Relaxed structures: Ru7Rh2Ni

The amount of Co in Ru7Rh2Ni was varied, by putting it in place of one Ru atom (site 5 of 7) in cells of 40 and 10 atoms. In each cell the atoms and the lattice relaxed.

Ru7Rh2Ni (P3m1), relaxed in PBEsol:
{"group": "P3m1", "cell": {"a": 2.682, "c": 21.072}, "sites": [["Ni", "1a", 0, 0, 0.7517], ["Rh", "1c", "2/3", "1/3", 0.2496], ["Rh", "1c", "2/3", "1/3", 0.654], ["Ru", "1a", 0, 0, 0.1467], ["Ru", "1a", 0, 0, 0.3531], ["Ru", "1a", 0, 0, 0.5524], ["Ru", "1a", 0, 0, 0.9458], ["Ru", "1c", "2/3", "1/3", 0.0471], ["Ru", "1c", "2/3", "1/3", 0.4527], ["Ru", "1c", "2/3", "1/3", 0.8468]]}

Co substituting for Ru (site 5 of 7) in Ru7Rh2Ni (P3m1), 3.57% Co, relaxed in PBEsol:
{"group": "P3m1", "cell": {"a": 5.355, "c": 21.022}, "sites": [["Co", "1a", 0, 0, 0.5516], ["Ni", "1a", 0, 0, 0.7505], ["Ni", "3d", 0.5009, 0.0018, 0.7506], ["Rh", "1b", "1/3", "2/3", 0.2509], ["Rh", "1b", "1/3", "2/3", 0.6534], ["Rh", "3d", 0.3301, 0.165, 0.6526], ["Rh", "3d", 0.3333, 0.1666, 0.2503], ["Ru", "1a", 0, 0, 0.1477], ["Ru", "1a", 0, 0, 0.3538], ["Ru", "1a", 0, 0, 0.9456], ["Ru", "1b", "1/3", "2/3", 0.0473], ["Ru", "1b", "1/3", "2/3", 0.4535], ["Ru", "1b", "1/3", "2/3", 0.8455], ["Ru", "3d", 0.0003, 0.5001, 0.1474], ["Ru", "3d", 0.0005, 0.5003, 0.9454], ["Ru", "3d", 0.0012, 0.5006, 0.5528], ["Ru", "3d", 0.3297, 0.1648, 0.4538], ["Ru", "3d", 0.333, 0.1665, 0.8459], ["Ru", "3d", 0.3335, 0.1667, 0.0472], ["Ru", "3d", 0.5007, 0.0013, 0.354]]}

Co substituting for Ru (site 5 of 7) in Ru7Rh2Ni (P3m1), 3.57% Co, relaxed in r2SCAN:
{"group": "P3m1", "cell": {"a": 5.381, "c": 21.088}, "sites": [["Co", "1a", 0, 0, 0.5516], ["Ni", "1a", 0, 0, 0.7507], ["Ni", "3d", 0.5009, 0.0018, 0.7508], ["Rh", "1b", "1/3", "2/3", 0.2509], ["Rh", "1b", "1/3", "2/3", 0.6537], ["Rh", "3d", 0.3299, 0.165, 0.6528], ["Rh", "3d", 0.3333, 0.1666, 0.2503], ["Ru", "1a", 0, 0, 0.1475], ["Ru", "1a", 0, 0, 0.3541], ["Ru", "1a", 0, 0, 0.9454], ["Ru", "1b", "1/3", "2/3", 0.0472], ["Ru", "1b", "1/3", "2/3", 0.4536], ["Ru", "1b", "1/3", "2/3", 0.8453], ["Ru", "3d", 0.0003, 0.5002, 0.1472], ["Ru", "3d", 0.0006, 0.5003, 0.9452], ["Ru", "3d", 0.0014, 0.5007, 0.5528], ["Ru", "3d", 0.3294, 0.1647, 0.454], ["Ru", "3d", 0.333, 0.1665, 0.8457], ["Ru", "3d", 0.3335, 0.1667, 0.047], ["Ru", "3d", 0.5008, 0.0015, 0.3542]]}

Co substituting for Ru (site 5 of 7) in Ru7Rh2Ni (P3m1), 3.57% Co, relaxed in HSE06:
{"group": "P3m1", "cell": {"a": 5.347, "c": 20.948}, "sites": [["Co", "1a", 0, 0, 0.5489], ["Ni", "1a", 0, 0, 0.7515], ["Ni", "3d", 0.5004, 0.0008, 0.752], ["Rh", "1b", "1/3", "2/3", 0.2509], ["Rh", "1b", "1/3", "2/3", 0.653], ["Rh", "3d", 0.3299, 0.1649, 0.6527], ["Rh", "3d", 0.3332, 0.1666, 0.25], ["Ru", "1a", 0, 0, 0.1473], ["Ru", "1a", 0, 0, 0.3545], ["Ru", "1a", 0, 0, 0.9455], ["Ru", "1b", "1/3", "2/3", 0.0475], ["Ru", "1b", "1/3", "2/3", 0.4536], ["Ru", "1b", "1/3", "2/3", 0.8455], ["Ru", "3d", 0.0006, 0.5003, 0.1469], ["Ru", "3d", 0.0012, 0.5006, 0.9454], ["Ru", "3d", 0.3303, 0.1652, 0.4536], ["Ru", "3d", 0.3332, 0.1666, 0.8462], ["Ru", "3d", 0.3333, 0.1667, 0.0473], ["Ru", "3d", 0.5001, 0.0001, 0.5524], ["Ru", "3d", 0.5011, 0.0021, 0.354]]}

Co substituting for Ru (site 5 of 7) in Ru7Rh2Ni (P3m1), 14.3% Co, spin-polarized, relaxed in PBEsol:
10
Lattice="2.671 0 0 -1.3355 2.3131 0 0 0 20.8547" pbc="T T T"
Ru 1.335 0.771 0.981
Ru 0 0 3.087
Rh 1.335 0.771 5.266
Ru 0 0 7.445
Ru 1.335 0.771 9.528
Co 0 0 11.53
Rh 1.335 0.771 13.539
Ni 0 0 15.595
Ru 1.335 0.771 17.606
Ru 0 0 19.698

Co substituting for Ru (site 5 of 7) in Ru7Rh2Ni (P3m1), 14.3% Co, spin-polarized, relaxed in r2SCAN (doubtful):
10
Lattice="2.6855 0 0 -1.3428 2.3257 0 0 0 21.0165" pbc="T T T"
Ru 1.343 0.775 0.991
Ru 0 0 3.106
Rh 1.343 0.775 5.295
Ru 0 0 7.484
Ru 1.343 0.775 9.561
Co 0 0 11.624
Rh 1.343 0.775 13.654
Ni 0 0 15.726
Ru 1.343 0.775 17.774
Ru 0 0 19.868
